Computed properties of Zn7Ag5 (Pmm2)

This crystal was built from Pd7Ag5 (Pmm2) by replacing Pd by Zn.

Method
Structure relaxed by PBEsol in the program VASP. Relaxed separately: the machine-learned potential PET-OMAD-S.

Computing times, on virtual CPUs of a shared Intel Xeon server
Method | k-points | One run
PBEsol (VASP) | 11×4×4 | 2.3 min on 4 CPUs
r2SCAN (VASP) | 11×4×4 | 5.4 min on 8 CPUs
MVS (VASP) | 11×4×4 | 2.5 min on 8 CPUs
PET-OMAD-S | n/a | under 1 s on 1 CPU
One run is the wall time to compute the 12-atom cell from scratch, at fixed geometry with those k-points, plus any analysis of its bands, orbitals and charges, which differs between methods.

Optical values are for the mean permittivity over polarisations, from direct transitions, broadened by 0.1 eV or more, and lack excitons, local fields and phonons. They have a k-mesh of their own (16×6×6), which can leave them a few per cent off. Free electrons have Gaussian fillings of 0.2 eV here, and an assumed damping of 0.1 eV. In tests on known metals, the reflectance of orange or red light was typically 5 points off, but up to 30 in coloured ones such as copper and gold. In tests on known crystals, the index and extinction at 193 nm were typically 0.1 off, and at times 0.6. The density of states is a broadened average over interpolated bands, and can be 20% or more from the value at the Fermi level itself.

Structure
The crystal is orthorhombic (Pmm2). Its primitive cell in POSCAR format:
Zn7Ag5
1.0
0 2.8504 0
8.3194 0 0
0 0 -7.6562
Zn Ag
7 5
Direct
0 0 0.9882
0 0 0.4779
0.5 0.5 0.7465
0 0.3328 0.4919
0 0.6672 0.4919
0.5 0.1628 0.2429
0.5 0.8372 0.2429
0.5 0.5 0.2585
0 0.328 0.9965
0 0.672 0.9965
0.5 0.1671 0.7282
0.5 0.8329 0.7282

Properties
Formation energy (eV/atom): PBEsol gives −0.034, PET-OMAD-S gives −0.049
Volume per atom (Å³): PBEsol gives 15.13, PET-OMAD-S gives 15.05
Reflectance at 589 nm (%): PBEsol gives 80.9
Refractive index at 589 nm: PBEsol gives 1.55
Extinction coefficient at 193 nm: PBEsol gives 1.62
Bulk modulus (GPa): PET-OMAD-S gives 102
Density of states within 0.4 eV of E_F (states/eV per atom): PBEsol gives 0.25

It has no band gap in PBEsol.

Stability
At 0 K, PET-OMAD-S finds no imaginary vibration in a supercell of 48 atoms.